Relaxed structures: Ca8Bi3AsO2

In Ca8Bi3AsO2, every As atom was replaced by P or Sb. Each began in the structure of Ca8Bi3AsO2, and the atoms and the lattice relaxed within its symmetry.

Ca8Bi3AsO2 (Amm2), relaxed in HSE06 (VASP):
{"group": "Amm2", "cell": {"a": 6.622, "b": 6.622, "c": 16.497}, "sites": [["As", "2a", 0, 0, 0.6304], ["Bi", "2a", 0, 0, 0.3589], ["Bi", "2b", 0.5, 0, 0.1429], ["Bi", "2b", 0.5, 0, 0.8597], ["Ca", "2a", 0, 0, 0.1612], ["Ca", "2a", 0, 0, 0.8103], ["Ca", "2b", 0.5, 0, 0.3347], ["Ca", "2b", 0.5, 0, 0.6601], ["Ca", "8f", 0.2456, 0.2489, 0.5035], ["O", "2a", 0, 0, 0.0181], ["O", "2b", 0.5, 0, 0.5099]]}

Ca8Bi3PO2 (Amm2), relaxed in PBEsol (VASP):
{"group": "Amm2", "cell": {"a": 6.543, "b": 6.543, "c": 16.25}, "sites": [["Bi", "2a", 0, 0, 0.6415], ["Bi", "2b", 0.5, 0, 0.1405], ["Bi", "2b", 0.5, 0, 0.8559], ["Ca", "2a", 0, 0, 0.1946], ["Ca", "2a", 0, 0, 0.8381], ["Ca", "2b", 0.5, 0, 0.3399], ["Ca", "2b", 0.5, 0, 0.6633], ["Ca", "8f", 0.2442, 0.2481, 0.4958], ["O", "2a", 0, 0, 0.9804], ["O", "2b", 0.5, 0, 0.4899], ["P", "2a", 0, 0, 0.3725]]}

Ca8Bi3PO2 (Amm2), relaxed in r2SCAN (VASP):
{"group": "Amm2", "cell": {"a": 6.607, "b": 6.606, "c": 16.392}, "sites": [["Bi", "2a", 0, 0, 0.6412], ["Bi", "2b", 0.5, 0, 0.1402], ["Bi", "2b", 0.5, 0, 0.8565], ["Ca", "2a", 0, 0, 0.1942], ["Ca", "2a", 0, 0, 0.838], ["Ca", "2b", 0.5, 0, 0.3396], ["Ca", "2b", 0.5, 0, 0.6638], ["Ca", "8f", 0.2442, 0.2481, 0.4958], ["O", "2a", 0, 0, 0.9808], ["O", "2b", 0.5, 0, 0.4902], ["P", "2a", 0, 0, 0.3722]]}

Ca8Bi3SbO2 (Amm2), relaxed in HSE06 (VASP):
{"group": "Amm2", "cell": {"a": 6.683, "b": 6.683, "c": 16.574}, "sites": [["Bi", "2a", 0, 0, 0.6407], ["Bi", "2b", 0.5, 0, 0.1405], ["Bi", "2b", 0.5, 0, 0.859], ["Ca", "2a", 0, 0, 0.172], ["Ca", "2a", 0, 0, 0.8394], ["Ca", "2b", 0.5, 0, 0.3389], ["Ca", "2b", 0.5, 0, 0.6655], ["Ca", "8f", 0.2491, 0.25, 0.4989], ["O", "2a", 0, 0, 0.9911], ["O", "2b", 0.5, 0, 0.4949], ["Sb", "2a", 0, 0, 0.3624]]}

Ca8Bi3SbO2 (Amm2), relaxed in PBEsol (VASP):
{"group": "Amm2", "cell": {"a": 6.621, "b": 6.621, "c": 16.364}, "sites": [["Bi", "2a", 0, 0, 0.6411], ["Bi", "2b", 0.5, 0, 0.1409], ["Bi", "2b", 0.5, 0, 0.8585], ["Ca", "2a", 0, 0, 0.1705], ["Ca", "2a", 0, 0, 0.8395], ["Ca", "2b", 0.5, 0, 0.339], ["Ca", "2b", 0.5, 0, 0.6642], ["Ca", "8f", 0.249, 0.25, 0.4991], ["O", "2a", 0, 0, 0.9921], ["O", "2b", 0.5, 0, 0.4959], ["Sb", "2a", 0, 0, 0.362]]}
